Relaxed structures: HfZr2N

Films of HfZr2N with (11-20) faces were cut to different thicknesses. Each has the bulk's composition, and bare surfaces. Indices refer to the conventional cell of the ordered crystal (R-3m). The in-plane lattice was held at the bulk's, and all atoms relaxed.

The (11-20) surface of HfZr2N (R-3m), 4.8 Å film, relaxed in r2SCAN:
12
Lattice="8.0959 -0.0041 0 -1.2912 5.4553 0 0 0 16.2025" pbc="T T F"
Zr 2.518 1.393 6.542
Zr 4.287 4.058 6.542
N 4.048 -0.002 6.624
Hf -0.646 2.728 6.646
Hf 0 0 8.101
Zr 5.164 1.246 8.101
N 3.402 2.726 8.101
Zr 1.641 4.205 8.101
N 4.048 -0.002 9.578
Hf -0.646 2.728 9.556
Zr 2.518 1.393 9.66
Zr 4.287 4.058 9.66

The (11-20) surface of HfZr2N (R-3m), 4.8 Å film, relaxed in PBEsol:
12
Lattice="8.026 -0.0006 0 -1.2777 5.3982 0 0 0 16.2025" pbc="T T F"
N 4.013 0 6.621
Zr 2.488 1.391 6.563
Zr 4.261 4.006 6.563
Hf -0.639 2.699 6.665
Hf 0 0 8.101
Zr 5.114 1.231 8.101
N 3.374 2.699 8.101
Zr 1.634 4.166 8.101
Hf -0.639 2.699 9.537
N 4.013 0 9.582
Zr 2.488 1.391 9.64
Zr 4.261 4.006 9.64

The (11-20) surface of HfZr2N (R-3m), 6.4 Å film, relaxed in r2SCAN:
16
Lattice="8.0959 -0.0041 0 -1.2912 5.4553 0 0 0 17.8038" pbc="T T F"
Zr 2.504 1.362 6.485
Zr 4.301 4.089 6.485
N 4.048 -0.002 6.674
Hf -0.646 2.728 6.71
N 3.402 2.726 7.993
Hf 0 0 8.065
Zr 5.129 1.247 8.135
Zr 1.676 4.204 8.135
Zr 2.322 1.476 9.669
Hf -0.646 2.728 9.739
Zr 4.483 3.975 9.669
N 4.048 -0.002 9.811
Hf 0 0 11.093
N 3.402 2.726 11.13
Zr 4.946 1.361 11.319
Zr 1.858 4.09 11.319

The (11-20) surface of HfZr2N (R-3m), 6.4 Å film, relaxed in PBEsol:
16
Lattice="8.026 -0.0006 0 -1.2777 5.3982 0 0 0 17.8038" pbc="T T F"
Zr 2.475 1.366 6.512
Zr 4.274 4.032 6.512
N 4.013 0 6.66
Hf -0.639 2.699 6.765
N 3.374 2.699 8.017
Hf 0 0 8.067
Zr 5.073 1.224 8.146
Zr 1.676 4.173 8.146
Zr 2.315 1.474 9.657
Hf -0.639 2.699 9.737
Zr 4.434 3.923 9.657
N 4.013 0 9.787
Hf 0 0 11.039
N 3.374 2.699 11.143
Zr 4.913 1.333 11.291
Zr 1.836 4.065 11.291

The (11-20) surface of HfZr2N (R-3m), 8.0 Å film, relaxed in r2SCAN:
20
Lattice="8.0959 -0.0041 0 -1.2912 5.4553 0 0 0 19.405" pbc="T T F"
Zr 2.489 1.374 6.506
Zr 4.315 4.077 6.506
Hf -0.646 2.728 6.638
N 4.048 -0.002 6.656
N 3.402 2.726 7.996
Hf 0 0 8.135
Zr 5.144 1.245 8.102
Zr 1.661 4.207 8.102
N 4.048 -0.002 9.703
Zr 2.389 1.509 9.703
Hf -0.646 2.728 9.703
Zr 4.415 3.942 9.703
Hf 0 0 11.27
Zr 5.144 1.245 11.303
Zr 1.661 4.207 11.303
N 3.402 2.726 11.409
N 4.048 -0.002 12.749
Hf -0.646 2.728 12.767
Zr 2.489 1.374 12.899
Zr 4.315 4.077 12.899

The (11-20) surface of HfZr2N (R-3m), 8.0 Å film, relaxed in PBEsol:
20
Lattice="8.026 -0.0006 0 -1.2777 5.3982 0 0 0 19.405" pbc="T T F"
Zr 2.455 1.374 6.547
Zr 4.294 4.023 6.547
N 4.013 0 6.655
Hf -0.639 2.699 6.688
N 3.374 2.699 8.028
Zr 5.093 1.226 8.109
Zr 1.656 4.172 8.109
Hf 0 0 8.153
N 4.013 0 9.703
Zr 2.381 1.5 9.703
Hf -0.639 2.699 9.703
Zr 4.367 3.897 9.703
Hf 0 0 11.252
Zr 5.093 1.226 11.296
Zr 1.656 4.172 11.296
N 3.374 2.699 11.377
N 4.013 0 12.75
Hf -0.639 2.699 12.717
Zr 2.455 1.374 12.858
Zr 4.294 4.023 12.858

The (11-20) surface of HfZr2N (R-3m), 9.6 Å film, relaxed in r2SCAN:
24
Lattice="8.0959 -0.0041 0 -1.2912 5.4553 0 0 0 21.0063" pbc="T T F"
Zr 2.496 1.37 6.482
Zr 4.309 4.082 6.482
N 4.048 -0.002 6.652
Hf -0.646 2.728 6.667
Hf 0 0 8.045
N 3.402 2.726 7.992
Zr 5.137 1.239 8.109
Zr 1.668 4.213 8.109
N 4.048 -0.002 9.706
Zr 2.362 1.513 9.671
Hf -0.646 2.728 9.727
Zr 4.443 3.938 9.671
Hf 0 0 11.279
Zr 5.088 1.21 11.335
N 3.402 2.726 11.3
Zr 1.716 4.241 11.335
Zr 2.314 1.485 12.897
Zr 4.491 3.966 12.897
N 4.048 -0.002 13.015
Hf -0.646 2.728 12.961
Hf 0 0 14.339
N 3.402 2.726 14.354
Zr 4.954 1.354 14.524
Zr 1.85 4.097 14.524

The (11-20) surface of HfZr2N (R-3m), 9.6 Å film, relaxed in PBEsol:
24
Lattice="8.026 -0.0006 0 -1.2777 5.3982 0 0 0 21.0063" pbc="T T F"
Zr 2.464 1.371 6.528
Zr 4.285 4.026 6.528
N 4.013 0 6.661
Hf -0.639 2.699 6.741
N 3.374 2.699 8.024
Hf 0 0 8.073
Zr 5.086 1.221 8.128
Zr 1.662 4.177 8.128
N 4.013 0 9.713
Zr 2.35 1.503 9.672
Zr 4.398 3.895 9.672
Hf -0.639 2.699 9.75
Hf 0 0 11.256
Zr 5.037 1.196 11.334
N 3.374 2.699 11.293
Zr 1.712 4.202 11.334
Zr 2.301 1.478 12.878
Hf -0.639 2.699 12.933
Zr 4.447 3.92 12.878
N 4.013 0 12.982
Hf 0 0 14.266
N 3.374 2.699 14.345
Zr 4.924 1.327 14.479
Zr 1.825 4.07 14.479
